Relaxed structures: Hf2CN

One point defect at a time was put into Hf2CN: Hf vacancy (site 1 of 4); Hf vacancy (site 4 of 4). The perfect cell has 24 atoms. Its lattice was held, and the atoms relaxed.

Hf2CN (P2/m), relaxed in r2SCAN (VASP):
{"group": "P2/m", "cell": {"a": 5.6, "b": 3.238, "c": 7.922, "beta": 90.01}, "sites": [["C", "1h", 0.5, 0.5, 0.5], ["C", "2m", 0.331, 0, 0.1673], ["Hf", "1a", 0, 0, 0], ["Hf", "1e", 0.5, 0.5, 0], ["Hf", "2m", 0.3367, 0, 0.6653], ["Hf", "2n", 0.1704, 0.5, 0.3319], ["N", "1c", 0, 0, 0.5], ["N", "2n", 0.1639, 0.5, 0.8349]]}

Hf2CN (P2/m), relaxed in PBEsol (VASP):
{"group": "P2/m", "cell": {"a": 5.568, "b": 3.222, "c": 7.882, "beta": 90.0}, "sites": [["C", "1h", 0.5, 0.5, 0.5], ["C", "2m", 0.3314, 0, 0.8326], ["Hf", "1a", 0, 0, 0], ["Hf", "1e", 0.5, 0.5, 0], ["Hf", "2m", 0.3357, 0, 0.3342], ["Hf", "2n", 0.1692, 0.5, 0.6677], ["N", "1c", 0, 0, 0.5], ["N", "2n", 0.1645, 0.5, 0.1652]]}

A neutral Hf vacancy (site 1 of 4) in Hf2CN (P2/m), 24-atom cell, relaxed in r2SCAN (VASP):
23
Lattice="-5.5998 3.2375 -0.0003 5.5998 3.2375 0.0003 -0.0005 -3.2375 -7.9224" pbc="T T T"
Hf 0 0 -7.912
N 0.921 -1.641 -6.61
C -1.869 0 -6.571
C 3.761 0 -6.633
N 0.921 1.641 -6.61
Hf 1.868 0 -5.292
Hf -0.977 1.589 -5.227
Hf 4.623 1.649 -5.227
Hf 1.905 3.238 -5.221
N 0.088 0 -4.053
C 2.763 1.56 -4.016
C -2.836 1.677 -4.016
N -0.007 3.238 -3.941
Hf -1.89 3.238 -2.665
Hf -4.659 1.616 -2.636
Hf 0.941 1.621 -2.636
C -3.742 3.238 -1.343
C 1.787 3.238 -1.274
N -0.871 1.696 -1.218
N -0.871 4.779 -1.218
Hf -0.034 0 -0.056
Hf -2.774 1.592 -0.062
Hf 2.825 1.645 -0.061

A neutral Hf vacancy (site 1 of 4) in Hf2CN (P2/m), 24-atom cell, relaxed in PBEsol (VASP):
23
Lattice="-5.5677 3.2217 0.0002 5.5677 3.2217 -0.0002 0.0003 -3.2217 -7.8816" pbc="T T T"
Hf 0.003 0 -7.869
N 0.919 -1.63 -6.575
C 3.738 0 -6.594
N 0.919 1.63 -6.575
C -1.856 0 -6.544
Hf 1.858 0 -5.266
Hf -0.963 1.584 -5.202
Hf 4.605 1.638 -5.202
Hf 1.887 3.222 -5.199
N 0.082 0 -4.02
C 2.752 1.56 -3.987
C -2.816 1.662 -3.987
N -0.007 3.222 -3.924
Hf 0.927 1.611 -2.625
Hf -1.872 3.222 -2.645
Hf 0.927 4.833 -2.625
C -3.721 3.222 -1.333
C 1.786 3.222 -1.276
N -0.87 1.683 -1.221
N -0.87 4.761 -1.221
Hf -0.033 0 -0.056
Hf -2.761 1.588 -0.057
Hf 2.807 1.633 -0.057

A neutral Hf vacancy (site 4 of 4) in Hf2CN (P2/m), 24-atom cell, relaxed in r2SCAN (VASP):
{"group": "C2/m", "cell": {"a": 11.2, "b": 6.475, "c": 9.701, "beta": 125.25}, "sites": [["C", "4i", 0.2496, 0, 0.4962], ["C", "8j", 0.1741, 0.2578, 0.1737], ["Hf", "2b", 0, 0.5, 0], ["Hf", "4e", 0.25, 0.25, 0], ["Hf", "4i", 0.167, 0, 0.6654], ["Hf", "4i", 0.173, 0.5, 0.6733], ["Hf", "8j", 0.0835, 0.2448, 0.3256], ["N", "4h", 0, 0.2523, 0.5], ["N", "4i", 0.0859, 0.5, 0.8369], ["N", "4i", 0.0879, 0, 0.824]]}

A neutral Hf vacancy (site 4 of 4) in Hf2CN (P2/m), 24-atom cell, relaxed in PBEsol (VASP):
{"group": "C2/m", "cell": {"a": 11.135, "b": 6.443, "c": 9.649, "beta": 125.24}, "sites": [["C", "4i", 0.247, 0.5, 0.497], ["C", "8j", 0.0005, 0.2433, 0.8274], ["Hf", "2a", 0, 0, 0], ["Hf", "4e", 0.25, 0.25, 0], ["Hf", "4i", 0.0006, 0.5, 0.6729], ["Hf", "4i", 0.0019, 0, 0.335], ["Hf", "8j", 0.2432, 0.2547, 0.326], ["N", "4h", 0, 0.2517, 0.5], ["N", "4i", 0.2372, 0, 0.825], ["N", "4i", 0.2492, 0, 0.1636]]}
